Relaxed structures: ZnMoO4

In ZnMoO4, one O atom in 32 (3-fold site) was replaced by P, S or Se. All runs used one cell of 48 atoms, in which the atoms and the lattice relaxed.

P substituting for O (3-fold site) in ZnMoO4 (P2/c), 1 in 32, relaxed in r2SCAN:
48
Lattice="4.7743 5.9932 4.9717 -4.4745 5.6961 -4.9071 -4.8195 -5.9402 4.9328" pbc="T T T"
Zn -4.537 4.638 -3.637
O -5.829 3.375 -2.69
O -3.395 4.934 -1.95
Mo -2.135 3.919 -1.176
O -1.024 5.058 -0.426
O -5.893 2.176 -0.336
O -1.269 2.202 -0.306
O -1.168 8.115 -0.306
O -8.09 0.484 0.354
O -3.193 3.462 0.383
O -3.595 0.644 0.457
O -3.317 6.505 0.572
Mo -6.981 1.63 1.105
Mo -2.377 1.696 1.163
Zn 0.202 5.004 1.199
Zn -4.717 -1.173 1.326
Mo -2.203 7.662 1.26
Zn -4.568 4.533 1.368
O -1.211 0.571 1.884
O -0.952 6.586 2.005
O -5.856 0.633 2.092
O -6.005 -2.494 2.222
O -5.925 3.367 2.274
O -0.697 3.371 2.318
O -3.163 2.27 2.75
P 0.702 2.584 2.783
O 1.505 8.206 2.806
O -3.257 4.922 2.907
O -3.584 -0.724 2.979
O 1.292 5.327 2.987
Mo -2.358 -1.838 3.678
Zn -4.621 1.084 3.662
Zn 0.139 6.971 3.663
Zn -0.105 0.743 3.824
Mo 2.461 4.211 3.763
Mo -2.174 3.886 3.862
O -1.182 -0.761 4.533
O 3.752 5.238 4.493
O -1.01 5.031 4.552
O -1.299 2.241 4.722
O -3.417 -2.326 5.2
O -3.263 3.533 5.31
O -3.519 0.735 5.411
O 1.471 3.749 5.369
Mo -2.334 1.779 6.256
O -1.108 0.674 6.965
O 1.32 2.433 7.704
Zn 0.012 1.109 8.601

P substituting for O (3-fold site) in ZnMoO4 (P2/c), 1 in 32, relaxed in PBEsol:
48
Lattice="4.7382 5.9563 4.9476 -4.4755 5.7027 -4.9004 -4.7865 -5.9177 4.9292" pbc="T T T"
Zn -4.532 4.653 -3.637
O -5.824 3.383 -2.706
O -3.4 4.934 -1.951
Mo -2.146 3.906 -1.178
O -1.026 5.05 -0.433
O -5.877 2.197 -0.339
O -1.267 2.21 -0.31
O -1.195 8.109 -0.326
O -8.061 0.508 0.362
O -3.191 3.461 0.387
O -3.586 0.651 0.459
O -3.332 6.503 0.569
Mo -6.948 1.658 1.111
Mo -2.365 1.711 1.164
Zn 0.188 4.984 1.188
Zn -4.704 -1.143 1.316
Mo -2.208 7.661 1.251
Zn -4.577 4.537 1.359
O -1.2 0.572 1.871
O -0.964 6.572 1.989
O -5.83 0.642 2.092
O -5.98 -2.476 2.206
O -5.934 3.358 2.249
O -0.729 3.342 2.299
O -3.162 2.271 2.756
P 0.686 2.565 2.771
O 1.479 8.184 2.805
O -3.271 4.914 2.892
O -3.574 -0.717 2.971
O 1.259 5.295 2.966
Mo -2.359 -1.846 3.665
Zn -4.611 1.078 3.664
Mo 2.43 4.181 3.75
Zn 0.119 6.941 3.651
Zn -0.102 0.73 3.818
Mo -2.184 3.867 3.839
O -1.174 -0.77 4.521
O -1.018 5.024 4.521
O 3.734 5.211 4.459
O -1.293 2.242 4.7
O -3.402 -2.325 5.197
O -3.263 3.524 5.297
O 1.446 3.723 5.343
O -3.515 0.747 5.397
Mo -2.321 1.793 6.239
O -1.106 0.67 6.945
O 1.308 2.422 7.695
Zn 0.01 1.088 8.584

Se substituting for O (3-fold site) in ZnMoO4 (P2/c), 1 in 32, relaxed in r2SCAN:
48
Lattice="4.8357 5.9194 4.8328 -4.5752 5.7532 -4.8859 -4.9459 -5.9633 4.9728" pbc="T T T"
Zn -4.633 4.555 -3.598
O -5.981 3.398 -2.659
O -3.475 4.989 -1.985
Mo -2.241 3.953 -1.196
O -1.07 5.036 -0.428
O -5.932 2.215 -0.291
O -1.298 2.245 -0.288
O -1.156 8.123 -0.286
O -3.347 3.486 0.274
O -8.169 0.567 0.372
O -3.581 0.73 0.426
O -3.373 6.576 0.529
Mo -6.95 1.584 1.11
Mo -2.388 1.757 1.217
Mo -2.162 7.629 1.22
Zn -4.869 -1.269 1.314
Zn 0.053 4.674 1.255
Zn -4.729 4.459 1.353
O -1.271 0.601 1.949
O -5.846 0.523 2.022
O -0.992 6.516 1.985
O -1.443 3.512 2.123
O -6.121 3.356 2.243
O -6.173 -2.471 2.264
O 1.523 8.213 2.641
O -3.422 2.233 2.729
Se 0.964 2.375 2.724
O -3.647 -0.755 2.937
O -3.568 5.027 2.934
O 1.302 5.296 2.893
Zn 0.232 7.007 3.542
Mo -2.484 -1.85 3.683
Zn -4.748 1.059 3.693
Mo -2.366 3.939 3.688
Mo 2.456 4.199 3.704
Zn -0.212 0.709 3.867
O -1.128 4.95 4.434
O 3.765 5.147 4.44
O -1.246 -0.822 4.529
O -1.409 2.197 4.615
O -3.476 -2.381 5.15
O -3.394 3.438 5.213
O 1.464 3.716 5.23
O -3.62 0.647 5.367
Mo -2.434 1.724 6.117
O -1.206 0.682 6.899
O 1.363 2.383 7.619
Zn -0.015 1.143 8.496
